Relaxed structures: Hf3PdNi2Al3

The amount of Co in Hf3PdNi2Al3 was varied, by putting it in place of one Ni atom in cells of 27 and 18 atoms. In each cell the atoms and the lattice relaxed.

Hf3PdNi2Al3 (P-62m), relaxed in HSEsol:
{"group": "P-62m", "cell": {"a": 6.918, "c": 3.434}, "sites": [["Al", "3g", 0, 0.7371, 0.5], ["Hf", "3f", 0, 0.4116, 0], ["Ni", "2d", "1/3", "2/3", 0.5], ["Pd", "1a", 0, 0, 0]]}

Co substituting for Ni in Hf3PdNi2Al3 (P-62m), 16.7% Co, relaxed in r2SCAN:
{"group": "R3", "cell": {"a": 12.089, "c": 10.282}, "sites": [["Al", "9b", 0.0865, 0.5775, 0.8332], ["Al", "9b", 0.0875, 0.5775, 0.1654], ["Al", "9b", 0.088, 0.8436, 0.8348], ["Co", "3a", 0, 0, 0.1668], ["Hf", "9b", 0.1948, 0.0589, 0.6663], ["Hf", "9b", 0.1953, 0.0602, 0.3301], ["Hf", "9b", 0.1957, 0.0603, 0.0035], ["Ni", "3a", 0, 0, 0.4935], ["Ni", "3a", 0, 0, 0.8398], ["Ni", "9b", 0, 0.3344, 0.1667], ["Pd", "9b", 0.0003, 0.6679, 0.6667]]}

Co substituting for Ni in Hf3PdNi2Al3 (P-62m), 16.7% Co, relaxed in PBEsol:
{"group": "R3", "cell": {"a": 12.032, "c": 10.246}, "sites": [["Al", "9b", 0.087, 0.5772, 0.833], ["Al", "9b", 0.0878, 0.5774, 0.1665], ["Al", "9b", 0.0887, 0.578, 0.5005], ["Co", "3a", 0, 0, 0.1667], ["Hf", "9b", 0.1944, 0.0601, 0.3305], ["Hf", "9b", 0.1947, 0.0603, 0.003], ["Hf", "9b", 0.1966, 0.4699, 0.3331], ["Ni", "3a", 0, 0, 0.4982], ["Ni", "3a", 0, 0, 0.8352], ["Ni", "9b", 0.0001, 0.3341, 0.1667], ["Pd", "9b", 0.0004, 0.6668, 0.3333]]}

Co substituting for Ni in Hf3PdNi2Al3 (P-62m), 25% Co, relaxed in r2SCAN:
{"group": "P-6", "cell": {"a": 6.99, "c": 6.826}, "sites": [["Al", "3j", 0.0011, 0.2634, 0], ["Al", "3k", 0.0036, 0.269, 0.5], ["Co", "1e", "2/3", "1/3", 0], ["Hf", "6l", 0.4124, 0.4074, 0.2465], ["Ni", "1c", "1/3", "2/3", 0], ["Ni", "1d", "1/3", "2/3", 0.5], ["Ni", "1f", "2/3", "1/3", 0.5], ["Pd", "2g", 0, 0, 0.2533]]}

Co substituting for Ni in Hf3PdNi2Al3 (P-62m), 25% Co, relaxed in PBEsol:
{"group": "P-6", "cell": {"a": 6.959, "c": 6.798}, "sites": [["Al", "3j", 0.0011, 0.2641, 0], ["Al", "3k", 0.0037, 0.27, 0.5], ["Co", "1e", "2/3", "1/3", 0], ["Hf", "6l", 0.4119, 0.4069, 0.2465], ["Ni", "1c", "1/3", "2/3", 0], ["Ni", "1d", "1/3", "2/3", 0.5], ["Ni", "1f", "2/3", "1/3", 0.5], ["Pd", "2g", 0, 0, 0.2536]]}

Co substituting for Ni in Hf3PdNi2Al3 (P-62m), 25% Co, relaxed in HSEsol:
{"group": "P-6", "cell": {"a": 6.965, "c": 6.742}, "sites": [["Al", "3j", 0.002, 0.2642, 0], ["Al", "3k", 0.0045, 0.2684, 0.5], ["Co", "1e", "2/3", "1/3", 0], ["Hf", "6l", 0.4131, 0.4068, 0.2461], ["Ni", "1c", "1/3", "2/3", 0], ["Ni", "1d", "1/3", "2/3", 0.5], ["Ni", "1f", "2/3", "1/3", 0.5], ["Pd", "2g", 0, 0, 0.2517]]}
